Relaxed structures: FeC6Sn2N6

In FeC6Sn2N6, every Sn atom was replaced by Si or Ge. Each began in the structure of FeC6Sn2N6, and the atoms and the lattice relaxed within its symmetry.

FeC6Sn2N6 (P-3), relaxed in rev-vdW-DF2 (VASP):
{"group": "P-3", "cell": {"a": 7.139, "c": 5.281}, "sites": [["C", "6g", 0.0721, 0.8274, 0.1976], ["Fe", "1a", 0, 0, 0], ["N", "6g", 0.112, 0.7094, 0.3116], ["Sn", "2d", "1/3", "2/3", 0.5857]]}

FeC6Sn2N6 (P-3), relaxed in r2SCAN+rVV10 (VASP):
{"group": "P-3", "cell": {"a": 7.132, "c": 5.194}, "sites": [["C", "6g", 0.0769, 0.8308, 0.2005], ["Fe", "1a", 0, 0, 0], ["N", "6g", 0.1205, 0.7158, 0.3152], ["Sn", "2d", "1/3", "2/3", 0.5897]]}

FeC6Si2N6 (P-3m1), unstable to distortion according to a learned potential, relaxed in r2SCAN+rVV10 (VASP):
{"group": "P-3m1", "cell": {"a": 7.133, "c": 5.135}, "sites": [["C", "6i", 0.1267, 0.2534, 0.1983], ["Fe", "1a", 0, 0, 0], ["N", "6i", 0.2112, 0.4225, 0.3008], ["Si", "2d", "1/3", "2/3", 0.4962]]}

FeC6Ge2N6 (P-3), held on the lattice of FeC6Sn2N6, relaxed in rev-vdW-DF2 (VASP):
{"group": "P-3", "cell": {"a": 7.138, "c": 5.281}, "sites": [["C", "6g", 0.0933, 0.844, 0.1966], ["Fe", "1a", 0, 0, 0], ["Ge", "2d", "1/3", "2/3", 0.534], ["N", "6g", 0.1534, 0.7407, 0.3069]]}

FeC6Ge2N6 (P-3), held on the lattice of FeC6Sn2N6, relaxed in r2SCAN+rVV10 (VASP):
{"group": "P-3", "cell": {"a": 7.131, "c": 5.194}, "sites": [["C", "6g", 0.0997, 0.8495, 0.1994], ["Fe", "1a", 0, 0, 0], ["Ge", "2d", "1/3", "2/3", 0.5366], ["N", "6g", 0.1644, 0.7503, 0.3099]]}
